Relaxed structures: LaC2

Films of LaC2 with (100) faces were cut to different thicknesses. Each has the bulk's composition, and bare surfaces. The in-plane lattice was held at the bulk's, and all atoms relaxed.

The (100) surface of LaC2 (I4/mmm), 3.9 Å film, relaxed in PBEsol (GPAW):
6
Lattice="6.5289 0 0 0 3.8888 0 0 0 14.9444" pbc="T T F"
C 0.65 1.944 6.464
C 5.879 1.944 6.464
La 3.264 1.944 6.918
La 0 0 8.026
C 2.615 0 8.481
C 3.914 0 8.481

The (100) surface of LaC2 (I4/mmm), 7.8 Å film, relaxed in PBEsol (GPAW):
12
Lattice="6.5289 0 0 0 3.8888 0 0 0 18.8332" pbc="T T F"
C 0.64 1.944 6.473
C 5.889 1.944 6.473
La 3.264 1.944 6.846
La 0 0 8.307
C 2.604 0 8.463
C 3.925 0 8.463
C 0.661 1.944 10.37
C 5.868 1.944 10.37
La 3.264 1.944 10.526
La 0 0 11.987
C 2.625 0 12.361
C 3.904 0 12.361

The (100) surface of LaC2 (I4/mmm), 9.7 Å film, relaxed in PBEsol (GPAW):
15
Lattice="6.5289 0 0 0 3.8888 0 0 0 20.7776" pbc="T T F"
C 0.639 1.944 6.479
C 5.89 1.944 6.479
La 3.264 1.944 6.798
La 0 0 8.346
C 2.604 0 8.448
C 3.925 0 8.448
C 0.641 1.944 10.389
La 3.264 1.944 10.389
C 5.888 1.944 10.389
C 2.604 0 12.33
C 3.925 0 12.33
La 0 0 12.431
La 3.264 1.944 13.98
C 0.639 1.944 14.298
C 5.89 1.944 14.298
